Computed properties of Pd4CuIn5 (P3m1)

Pd4CuIn5 was derived from Ag4CuIn5 (P3m1; itself made from Ag by substitution) by replacing Ag by Pd.

We optimised the atoms and lattice with plane-wave r2SCAN in VASP, keeping the symmetry. For comparison we relaxed it with PBEsol (VASP) and the machine-learned potential PET-OMat-S.

Computing times, on virtual CPUs of a shared Intel Xeon server
Method | k-points | One run
r2SCAN (VASP) | 12×12×2 | 2.7 min on 16 CPUs
PBEsol (VASP) | 12×12×2 | 3.7 min on 4 CPUs
PET-OMat-S | n/a | under 1 s on 1 CPU
One run is the wall time to compute the 10-atom cell from scratch, at fixed geometry with those k-points, plus any analysis of its bands, orbitals and charges, which differs between methods.

A machine-learned potential finds that this structure, once disturbed, distorts and gains at least 17 meV per atom. The density of states is a broadened average over interpolated bands, and can be 20% or more from the value at the Fermi level itself.

The crystal is trigonal (P3m1). Its primitive cell in POSCAR format:
Pd4CuIn5
1.0
3.226 0 0
-1.613 2.7938 0
0 0 20.7433
Cu Pd In
1 4 5
Direct
0 0 0.1655
0.6667 0.3333 0.2508
0.6667 0.3333 0.4465
0.6667 0.3333 0.6445
0.6667 0.3333 0.8432
0.6667 0.3333 0.0713
0 0 0.3471
0 0 0.5454
0 0 0.7435
0 0 0.9421

Method | Formation energy (eV/atom) | Volume per atom (Å³) | Density of states at E_F (states/eV per atom)
r2SCAN | −0.270 | 18.70 | 0.42
PBEsol | −0.242 | 18.11 | 0.43
PET-OMat-S | −0.257 | 19.11 | n/a

It has no band gap in r2SCAN, and the states at the Fermi level are mainly Pd d and In p.

At 0 K, PET-OMat-S finds it unstable against strain.